Relaxed structures: RbSb

Films of RbSb were cut with (001) or (100) faces. Each has the bulk's composition, and bare surfaces. The in-plane lattice was held at the bulk's, and all atoms relaxed.

RbSb (P212121), relaxed in r2SCAN:
{"group": "P2_12_12_1", "cell": {"a": 7.258, "b": 7.409, "c": 12.921}, "sites": [["Rb", "4a", 0.0931, 0.101, 0.4183], ["Rb", "4a", 0.1728, 0.3449, 0.7873], ["Sb", "4a", 0.0897, 0.5556, 0.5337], ["Sb", "4a", 0.174, 0.1724, 0.119]]}

RbSb (P212121), relaxed in PBEsol:
{"group": "P2_12_12_1", "cell": {"a": 7.199, "b": 7.293, "c": 12.74}, "sites": [["Rb", "4a", 0.0934, 0.1001, 0.4187], ["Rb", "4a", 0.1717, 0.347, 0.7889], ["Sb", "4a", 0.0904, 0.5539, 0.535], ["Sb", "4a", 0.1725, 0.1701, 0.1204]]}

RbSb (P212121), relaxed in r2SCAN+rVV10:
{"group": "P2_12_12_1", "cell": {"a": 7.188, "b": 7.285, "c": 12.79}, "sites": [["Rb", "4a", 0.0905, 0.101, 0.4175], ["Rb", "4a", 0.1757, 0.3402, 0.7847], ["Sb", "4a", 0.0887, 0.5539, 0.5332], ["Sb", "4a", 0.1773, 0.1689, 0.1212]]}

The (001) surface of RbSb (P212121), 12.7 Å film, relaxed in r2SCAN:
16
Lattice="7.2593 0 0 0 7.4055 0 0 0 24.7454" pbc="T T F"
Rb 4.744 2.798 6.589
Sb 1.199 2.41 7.614
Rb 6.762 6.639 8.171
Sb 3.03 0.375 8.573
Sb 6.619 3.273 9.64
Rb 2.956 4.445 10.224
Sb 4.86 1.222 10.643
Rb 1.273 1.055 11.812
Rb 5.987 4.758 12.934
Sb 2.4 4.924 14.102
Rb 4.303 0.743 14.521
Sb 0.64 6.976 15.105
Sb 4.229 4.078 16.173
Rb 0.497 2.936 16.575
Sb 6.06 6.113 17.131
Rb 2.515 6.5 18.157

The (001) surface of RbSb (P212121), 12.7 Å film, relaxed in PBEsol:
16
Lattice="7.1987 0 0 0 7.2939 0 0 0 24.7454" pbc="T T F"
Rb 4.696 2.76 6.691
Sb 1.182 2.382 7.669
Rb 6.696 6.551 8.236
Sb 2.999 0.352 8.613
Sb 6.554 3.237 9.691
Rb 2.923 4.371 10.256
Sb 4.807 1.189 10.686
Rb 1.255 1.038 11.804
Rb 5.943 4.685 12.942
Sb 2.391 4.836 14.059
Rb 4.276 0.724 14.489
Sb 0.645 6.884 15.054
Sb 4.199 3.999 16.132
Rb 0.503 2.904 16.51
Sb 6.017 6.029 17.077
Rb 2.503 6.407 18.054

The (001) surface of RbSb (P212121), 12.7 Å film, relaxed in r2SCAN+rVV10:
16
Lattice="7.1908 0 0 0 7.2869 0 0 0 24.7454" pbc="T T F"
Rb 4.71 2.817 6.62
Sb 1.203 2.403 7.637
Rb 6.725 6.52 8.157
Sb 3.024 0.353 8.569
Sb 6.572 3.226 9.68
Rb 2.952 4.374 10.268
Sb 4.835 1.157 10.664
Rb 1.279 1.011 11.81
Rb 5.912 4.654 12.936
Sb 2.356 4.8 14.081
Rb 4.238 0.73 14.477
Sb 0.619 6.869 15.065
Sb 4.167 3.997 16.176
Rb 0.466 2.876 16.588
Sb 5.988 6.047 17.109
Rb 2.48 6.46 18.125

The (100) surface of RbSb (P212121), 10.8 Å film, relaxed in r2SCAN:
24
Lattice="7.4055 0 0 0 12.9217 0 0 0 22.4958" pbc="T T F"
Sb 3.182 5.831 6.521
Rb 6.453 7.616 6.453
Rb 4.861 2.515 6.665
Sb 5.923 11.384 7.304
Rb 2.601 9.331 7.97
Sb 1.183 4.921 8.155
Rb 0.664 0.95 8.842
Sb 4.068 12.607 8.942
Rb 4.453 5.413 10.028
Sb 0.401 6.934 10.022
Sb 4.974 1.667 10.798
Rb 6.229 10.13 10.752
Rb 1.177 3.669 11.744
Sb 2.432 8.128 11.697
Sb 7.005 0.474 12.474
Rb 2.953 11.873 12.468
Sb 3.337 6.146 13.554
Rb 6.742 7.41 13.654
Sb 6.223 11.382 14.34
Rb 4.804 2.87 14.526
Sb 1.483 4.923 15.192
Rb 2.544 8.975 15.83
Rb 0.952 1.155 16.043
Sb 4.224 12.292 15.975

The (100) surface of RbSb (P212121), 10.8 Å film, relaxed in PBEsol:
24
Lattice="7.2939 0 0 0 12.7392 0 0 0 22.4958" pbc="T T F"
Rb 6.338 7.499 6.524
Sb 3.133 5.738 6.578
Rb 4.814 2.512 6.749
Sb 5.865 11.188 7.344
Rb 2.565 9.179 8.01
Sb 1.127 4.832 8.198
Rb 0.66 0.92 8.86
Sb 4.006 12.423 8.947
Rb 4.359 5.354 10.046
Sb 0.364 6.857 10.039
Sb 4.907 1.665 10.789
Rb 6.151 10.012 10.759
Rb 1.142 3.642 11.737
Sb 2.387 8.034 11.707
Rb 2.935 11.724 12.449
Sb 6.93 0.488 12.457
Sb 3.288 6.053 13.548
Rb 6.634 7.29 13.636
Sb 6.166 11.202 14.298
Rb 4.729 2.809 14.485
Sb 1.429 4.819 15.151
Rb 2.479 8.882 15.746
Sb 4.161 12.108 15.917
Rb 0.956 1.13 15.972

The (100) surface of RbSb (P212121), 10.8 Å film, relaxed in r2SCAN+rVV10:
24
Lattice="7.2869 0 0 0 12.7832 0 0 0 22.4958" pbc="T T F"
Rb 6.361 7.519 6.439
Sb 3.088 5.772 6.509
Rb 4.841 2.51 6.7
Sb 5.867 11.246 7.336
Rb 2.512 9.262 7.965
Sb 1.127 4.829 8.168
Rb 0.665 0.962 8.881
Sb 4.008 12.469 8.958
Rb 4.363 5.353 10.005
Sb 0.374 6.853 10.024
Sb 4.881 1.671 10.821
Rb 6.113 10.003 10.768
Rb 1.173 3.612 11.728
Sb 2.406 8.063 11.675
Sb 6.913 0.461 12.472
Rb 2.924 11.745 12.491
Sb 3.279 6.077 13.538
Rb 6.622 7.354 13.615
Sb 6.16 11.221 14.328
Rb 4.775 2.87 14.531
Sb 1.419 4.854 15.16
Rb 2.446 8.902 15.796
Sb 4.199 12.163 15.987
Rb 0.926 1.127 16.056
